Computed properties of Nb3TaO8 (C222)

Nb3TaO8 was built from Nb3VO8 (C222; itself made from NbO2 by substitution) by replacing V by Ta.

The geometry is from PBEsol (VASP, 520 eV cutoff) under symmetry constraints.

Computing times, on virtual CPUs of a shared server
Method | k-points | One run
PBEsol (VASP) | 7×7×6 | 3.5 min on 2 CPUs
r2SCAN (VASP) | 7×7×6 | 2.7 min on 6 CPUs
One run is the wall time to compute the 12-atom cell from scratch, at fixed geometry with those k-points, plus any analysis of its bands, orbitals and charges, which differs between methods.

A machine-learned potential finds that this structure, once disturbed, distorts and gains at least 16 meV per atom. The density of states is a broadened average over interpolated bands, and can be 20% or more from the value at the Fermi level itself.

The crystal is orthorhombic (C222). Its primitive cell in fractional coordinates:
a, b, c = 5.205, 5.205, 5.68 Å; α, β, γ = 90°, 90°, 113.98°
O 0.2463 0.2574 0.254
O 0.7483 0.2517 0
O 0.7537 0.7426 0.254
O 0.2517 0.7483 0
O 0.7426 0.7537 0.746
O 0.2642 0.7358 0.5
O 0.2574 0.2463 0.746
O 0.7358 0.2642 0.5
Ta 0.5 0.5 0.5
Nb 0 0 0
Nb 0 0.5 0.2379
Nb 0.5 0 0.7621

Property | PBEsol
Formation energy (eV/atom) | −2.673
Volume per atom (Å³) | 11.72
Density of states within 0.4 eV of E_F (states/eV per atom) | 0.21

It has no band gap in PBEsol, and the states at the Fermi level are mainly Nb d. The machine-learned potential SevenNet-0 has no result, as it relaxes the parent to another structure.